Relaxed structures: Rb3OsS4

In Rb3OsS4, every Rb atom was replaced by Na, K or Cs. Each began in the structure of Rb3OsS4, and the atoms and the lattice relaxed within its symmetry.

Rb3OsS4 (I4/mmm), spin-polarized, unstable to distortion according to a learned potential, relaxed in r2SCAN (VASP):
{"group": "I4/mmm", "cell": {"a": 7.909, "c": 7.609}, "sites": [["Os", "2b", 0, 0, 0.5], ["Rb", "2a", 0, 0, 0], ["Rb", "4d", 0, 0.5, 0.25], ["S", "8h", 0.202, 0.202, 0.5]]}

Na3OsS4 (I4/mmm), unstable to distortion according to a learned potential, relaxed in r2SCAN (VASP):
{"group": "I4/mmm", "cell": {"a": 7.174, "c": 6.42}, "sites": [["Na", "2a", 0, 0, 0], ["Na", "4d", 0, 0.5, 0.25], ["Os", "2b", 0, 0, 0.5], ["S", "8h", 0.2219, 0.2219, 0.5]]}

Na3OsS4 (I4/mmm), unstable to distortion according to a learned potential, relaxed in PBEsol (VASP):
{"group": "I4/mmm", "cell": {"a": 7.201, "c": 6.092}, "sites": [["Na", "2a", 0, 0, 0], ["Na", "4d", 0, 0.5, 0.25], ["Os", "2b", 0, 0, 0.5], ["S", "8h", 0.2212, 0.2212, 0.5]]}

K3OsS4 (I4/mmm), spin-polarized, unstable to distortion according to a learned potential, relaxed in PBEsol (VASP):
{"group": "I4/mmm", "cell": {"a": 7.618, "c": 7.004}, "sites": [["K", "2a", 0, 0, 0], ["K", "4d", 0, 0.5, 0.25], ["Os", "2b", 0, 0, 0.5], ["S", "8h", 0.2088, 0.2088, 0.5]]}

Cs3OsS4 (I4/mmm), spin-polarized, unstable to distortion according to a learned potential, relaxed in PBEsol (VASP):
{"group": "I4/mmm", "cell": {"a": 8.041, "c": 7.786}, "sites": [["Cs", "2a", 0, 0, 0], ["Cs", "4d", 0, 0.5, 0.25], ["Os", "2b", 0, 0, 0.5], ["S", "8h", 0.1977, 0.1977, 0.5]]}

K3OsS4 (I4/mmm), held on the lattice of Rb3OsS4, spin-polarized, relaxed in r2SCAN (VASP):
{"group": "I4/mmm", "cell": {"a": 7.91, "c": 7.61}, "sites": [["K", "2a", 0, 0, 0], ["K", "4d", 0, 0.5, 0.25], ["Os", "2b", 0, 0, 0.5], ["S", "8h", 0.2027, 0.2027, 0.5]]}

K3OsS4 (I4/mmm), held on the lattice of Rb3OsS4, spin-polarized, relaxed in PBEsol (VASP):
{"group": "I4/mmm", "cell": {"a": 7.818, "c": 7.377}, "sites": [["K", "2a", 0, 0, 0], ["K", "4d", 0, 0.5, 0.25], ["Os", "2b", 0, 0, 0.5], ["S", "8h", 0.2041, 0.2041, 0.5]]}
